Relaxed structures: BiF3

The crystal structure of BiF3 was changed from Pnma to P63/mmc or Fm-3m. The composition was held, and the atoms and the lattice relaxed within each structure's symmetry.

BiF3 (P63/mmc), unstable to distortion according to a learned potential, relaxed in PBE (VASP):
{"group": "P6_3/mmc", "cell": {"a": 4.133, "c": 7.237}, "sites": [["Bi", "2c", "1/3", "2/3", 0.25], ["F", "2b", 0, 0, 0.25], ["F", "4f", "1/3", "2/3", 0.5776]]}
